Computed properties of BiSb3Pb4O14 (R-3m)

This crystal was derived from Bi2Sn2O7 (Fd-3m) by replacing 75% of the Bi by Sb in an ordered pattern, then replacing Sn by Pb.

We optimised the atoms and lattice with plane-wave PBE in VASP, keeping the symmetry. We then ran the hybrid HSE06@PBE (GPAW) on the result.

Computing times, on virtual CPUs of a shared server
Method | k-points | One run
PBE (VASP) | 3×3×3 | not given
mBJ (VASP) | 3×3×3 | not given
HSE06@PBE (GPAW) | 2×2×2 | 5.8 min on 8 CPUs
One run is the wall time to compute the 22-atom cell from scratch, at fixed geometry with those k-points, plus any analysis of its bands, orbitals and charges, which differs between methods.

A machine-learned potential finds that this structure, once disturbed, distorts and gains at least 92 meV per atom. Spin-orbit coupling is left out of the properties listed below, though the crystal holds Bi and Pb.

The crystal is trigonal (R-3m). Its primitive cell in extended XYZ format, in Å:
22
Lattice="5.4706 3.8683 3.8683 5.4706 3.8683 -3.8683 0.0031 7.7323 0" pbc="T T T"
O 10.902 7.792 0
O 2.775 3.812 0
O 8.209 13.294 1.693
O 5.456 9.449 1.692
O 10.617 11.579 0
O 8.209 13.294 -1.693
O 8.225 9.887 1.692
O 5.815 11.601 0
O 8.225 9.887 -1.692
O 5.456 9.449 -1.692
O 5.472 6.042 1.693
O 5.472 6.042 -1.693
O 7.866 7.735 0
O 3.063 7.758 0
Pb 6.839 5.802 0
Pb 4.105 7.734 1.934
Pb 4.105 7.734 -1.934
Pb 6.84 9.668 0
Bi 1.37 5.8 0
Sb 4.103 3.868 -1.934
Sb 4.103 3.868 1.934
Sb 1.368 1.934 0

Property | PBE | HSE06@PBE
Band gap (eV) | 1.27 | 2.20
Formation energy (eV/atom) | −0.935 | n/a
Volume per atom (Å³) | 14.87 | n/a

In PBE the gap is nearly direct; the valence edge is mainly O p and Sb s; the conduction edge is mainly O p and Pb s. The machine-learned potential MACE-MPA-0+D3(BJ) disagrees on the formation energy, giving −1.188 eV/atom.

At 0 K, the machine-learned potential MACE-MPA-0+D3(BJ) finds it unstable, with imaginary vibration at the zone centre (down to 219i cm⁻¹).